ZrTaNbN (P4mm)

This crystal was built from ZrTa2N (P4/nmm) by making a 1 + 1 superlattice of Ta and Nb (100) planes (on the ordered crystal's own axes).

Method
We optimised the atoms and lattice with plane-wave r2SCAN in VASP, keeping the symmetry. For comparison we relaxed it with PBEsol (VASP), the machine-learned potential PET-OMat-S and LAK (VASP).

Computing times, on virtual CPUs of a shared Intel Xeon server
Method | k-points | One run
r2SCAN (VASP) | 11×11×3 | not given
PBEsol (VASP) | 11×11×3 | not given
LAK (VASP) | 11×11×3 | not given
PET-OMat-S | n/a | under 1 s on 1 CPU
PBEsol+DMFT (w2dynamics) | 12×12×4 | 15 min on 8 CPUs
One run is the wall time to compute the 8-atom cell from scratch, at fixed geometry with those k-points, plus any analysis of its bands, orbitals and charges, which differs between methods. DMFT's k-points and times are for primitive cells, which can have fewer atoms, and one run covers its bands and all the iterations of its loop.

Optical values are for the mean permittivity over polarisations, from direct transitions, broadened by 0.1 eV or more, and lack excitons, local fields and phonons. They have a k-mesh of their own (16×16×4), which can leave them a few per cent off. Free electrons have Gaussian fillings of 0.2 eV here, and an assumed damping of 0.1 eV. In tests on known metals, the reflectance of orange or red light was typically 5 points off, but up to 30 in coloured ones such as copper and gold. In tests on known crystals, the index and extinction at 193 nm were typically 0.1 off, and at times 0.6. The density of states is a broadened average over interpolated bands, and can be 20% or more from the value at the Fermi level itself.

Properties
Property | r2SCAN | PBEsol | PET-OMat-S | LAK
Formation energy (eV/atom) | −0.959 | −0.947 | −0.872 | −0.892
Volume per atom (Å³) | 15.41 | 15.04 | 15.54 | 16.00
Reflectance at 589 nm (%) | 56.4 | 59.0 | n/a | 52.2
Refractive index at 589 nm | 2.50 | 2.71 | n/a | 2.51
Extinction coefficient at 193 nm | 2.50 | 2.45 | n/a | 2.37
Bulk modulus (GPa) | n/a | n/a | 188 | n/a
Density of states within 0.4 eV of E_F (states/eV per atom) | 0.69 | 0.72 | n/a | 0.69

It has no band gap in r2SCAN, and the states at the Fermi level are mainly Nb d and Ta d. Dynamical mean-field theory (PBEsol+DMFT in w2dynamics; U = 3.1 eV and J = 0.48 eV on Nb d; a static U of 6 eV on N p) describes the paramagnet at 600 K. Such results depend on U and J, and some true Mott insulators stay metals. The paramagnet is a Fermi liquid. It has a mass enhancement of 1.1 and no large unscreened d moment.

Stability
At 0 K, PET-OMat-S finds no imaginary vibration in a supercell of 32 atoms.

Structure
data_ZrTaNbN
_symmetry_space_group_name_H-M 'P4mm'
_symmetry_Int_Tables_number 99
_cell_length_a 3.319
_cell_length_b 3.319
_cell_length_c 11.187
_cell_angle_alpha 90
_cell_angle_beta 90
_cell_angle_gamma 90
loop_
_atom_site_label
_atom_site_fract_x
_atom_site_fract_y
_atom_site_fract_z
N1 0 0 0.9018
N2 0.5 0.5 0.0996
Zr1 0 0 0.1
Zr2 0.5 0.5 0.9011
Nb1 0 0 0.4246
Ta1 0.5 0.5 0.5723
Nb2 0 0 0.7124
Ta2 0.5 0.5 0.2882